Relaxed structures: YTl2InBr6

In YTl2InBr6, one Tl atom in 6 (site 2 of 2) was replaced by Cd or Pb. All runs used one cell of 30 atoms, in which the atoms and the lattice relaxed.

YTl2InBr6 (R3), relaxed in PBEsol:
{"group": "R3", "cell": {"a": 7.973, "c": 20.15}, "sites": [["Br", "9b", 0.0222, 0.7363, 0.39], ["Br", "9b", 0.0699, 0.3527, 0.8963], ["In", "3a", 0, 0, 0.7958], ["Tl", "3a", 0, 0, 0.5113], ["Tl", "3a", 0, 0, 0.9989], ["Y", "3a", 0, 0, 0.3039]]}

Cd substituting for Tl (site 2 of 2) in YTl2InBr6 (R3), 1 in 6, spin-polarized, relaxed in PBEsol:
30
Lattice="-7.9255 0 0 -3.9628 -6.8637 0 0 0 19.9832" pbc="T T T"
Br -2.675 -4.062 1.068
Br -6.143 -2.516 1.068
Br -3.07 -0.286 1.068
In -7.926 -4.576 2.635
Tl -3.963 -2.288 3.514
Br -9.582 -6.521 4.672
Br -5.413 -5.037 4.672
Br -8.782 -2.169 4.672
Y 0 0 6.15
Tl -7.926 -4.576 6.775
Br -3.051 -4.869 7.897
Br -6.654 -1.787 7.897
Br -2.183 -0.208 7.897
In -3.963 -2.288 9.432
Cd 0 0 10.115
Br -9.08 -6.592 11.228
Br -5.602 -4.568 11.228
Br -9.094 -2.568 11.228
Y -7.926 -4.576 12.742
Tl -3.963 -2.288 13.046
Br -6.897 -6.505 14.489
Br -10.111 -4.502 14.489
Br -6.769 -2.72 14.489
In 0 0 15.694
Tl -7.926 -4.576 16.931
Br -4.735 -4.495 17.832
Br -1.665 -1.853 17.832
Br -5.488 -0.515 17.832
Y -3.963 -2.288 19.309
Tl 0 0 19.961

Cd substituting for Tl (site 2 of 2) in YTl2InBr6 (R3), 1 in 6, spin-polarized, relaxed in r2SCAN:
30
Lattice="-8.1068 0 0 -4.0534 -7.0207 0 0 0 19.8801" pbc="T T T"
Tl 0 0 0.033
Br -2.731 -4.117 1.041
Br -6.254 -2.597 1.041
Br -3.176 -0.306 1.041
In -8.107 -4.68 2.561
Tl -4.053 -2.34 3.575
Br -9.834 -6.633 4.612
Br -5.553 -5.2 4.612
Br -8.934 -2.209 4.612
Y 0 0 6.087
Tl -8.107 -4.68 6.828
Br -3.176 -4.973 7.834
Br -6.772 -1.784 7.834
Br -2.212 -0.264 7.834
In -4.053 -2.34 9.366
Cd 0 0 10.128
Br -9.263 -6.706 11.16
Br -5.775 -4.668 11.16
Br -9.283 -2.667 11.16
Y -8.107 -4.68 12.702
Tl -4.053 -2.34 13.029
Br -7.103 -6.643 14.46
Br -10.309 -4.569 14.46
Br -6.909 -2.83 14.46
In 0 0 15.496
Tl -8.107 -4.68 17.001
Br -4.8 -4.598 17.702
Br -1.725 -1.858 17.702
Br -5.635 -0.565 17.702
Y -4.053 -2.34 19.164

Pb substituting for Tl (site 2 of 2) in YTl2InBr6 (R3), 1 in 6, spin-polarized, relaxed in PBEsol:
30
Lattice="-8.1148 0 0 -4.0574 -7.0276 0 0 0 18.6476" pbc="T T T"
Tl 0 0 0.105
Br -2.798 -4.145 1.072
Br -6.248 -2.532 1.072
Br -3.126 -0.35 1.072
In -8.115 -4.685 2.428
Tl -4.057 -2.343 3.573
Br -9.884 -6.659 4.304
Br -5.521 -5.231 4.304
Br -8.939 -2.166 4.304
Y 0 0 5.852
Tl -8.115 -4.685 6.284
Br -3.103 -4.764 7.29
Br -6.632 -1.958 7.29
Br -2.437 -0.305 7.29
In -4.057 -2.343 8.829
Pb 0 0 9.309
Br -9.27 -6.672 10.347
Br -5.817 -4.692 10.347
Br -9.258 -2.691 10.347
Y -8.115 -4.685 11.907
Tl -4.057 -2.343 12.213
Br -7.131 -6.66 13.588
Br -10.317 -4.55 13.588
Br -6.896 -2.845 13.588
In 0 0 14.52
Tl -8.115 -4.685 16.073
Br -4.84 -4.604 16.58
Br -1.707 -1.889 16.58
Br -5.625 -0.534 16.58
Y -4.057 -2.343 18.003

Pb substituting for Tl (site 2 of 2) in YTl2InBr6 (R3), 1 in 6, spin-polarized, relaxed in r2SCAN:
30
Lattice="-8.3119 0 0 -4.156 -7.1983 0 0 0 18.2763" pbc="T T T"
Tl 0 0 0.332
Br -2.898 -4.222 1.112
Br -6.363 -2.578 1.112
Br -3.207 -0.399 1.112
In -8.312 -4.799 2.315
Tl -4.156 -2.399 3.772
Br -10.174 -6.768 4.148
Br -5.676 -5.427 4.148
Br -9.086 -2.202 4.148
Y 0 0 5.715
Tl -8.312 -4.799 6.327
Br -3.275 -4.799 7.04
Br -6.675 -1.963 7.04
Br -2.518 -0.436 7.04
In -4.156 -2.399 8.671
Pb 0 0 9.289
Br -9.494 -6.745 9.974
Br -6.036 -4.849 9.974
Br -9.406 -2.802 9.974
Y -8.312 -4.799 11.608
Tl -4.156 -2.399 12.102
Br -7.285 -6.779 13.275
Br -10.541 -4.698 13.275
Br -7.11 -2.919 13.275
In 0 0 14.233
Tl -8.312 -4.799 15.904
Br -4.961 -4.687 16.235
Br -1.772 -1.953 16.235
Br -5.735 -0.559 16.235
Y -4.156 -2.399 17.669
